Computed properties of BaSrSi4 (I-4m2)

The starting structure is that of SrSi2 (I4_1/amd), with half of the Sr replaced by Ba in one ordered arrangement.

Method
Quantum ESPRESSO relaxed the cell in PBEsol, with GBRV 1.5 ultrasoft PBEsol pseudopotentials, cutoffs of 40 Ry for the orbitals and 320 Ry for the density, and Gaussian smearing of 0.1 eV. A copy was also relaxed with the machine-learned potential PET-OMAD-S.

Computing times, on virtual CPUs of a shared server
Method | k-points | One run
PBEsol (Quantum ESPRESSO) | 9×9×9 | 68 s on 6 CPUs
PET-OMAD-S | n/a | under 1 s on 1 CPU
One run is the wall time to compute the 6-atom cell from scratch, at fixed geometry with those k-points, plus any analysis of its bands, orbitals and charges, which differs between methods.

The density of states is a broadened average over interpolated bands, and can be 20% or more from the value at the Fermi level itself.

Structure
The crystal is tetragonal (I-4m2). Its primitive cell in extended XYZ format, in Å:
6
Lattice="0 -4.4875 0 -4.4875 0 0 2.2437 -2.2437 -6.948" pbc="T T T"
Si -2.244 -4.487 -2.291
Si -2.244 -2.244 -5.796
Si -2.244 -4.487 -4.657
Si 0 -4.487 -1.152
Sr -2.244 -2.244 0
Ba 0 -2.244 -3.474

Properties
Formation energy (eV/atom): PBEsol gives −0.412, PET-OMAD-S gives −0.399
Volume per atom (Å³): PBEsol gives 23.32, PET-OMAD-S gives 23.41
Bulk modulus (GPa): PET-OMAD-S gives 51
Density of states at E_F (states/eV per atom): PBEsol gives 0.29

It has no band gap in PBEsol.

Stability
At 0 K, PET-OMAD-S finds no imaginary vibration in a supercell of 24 atoms.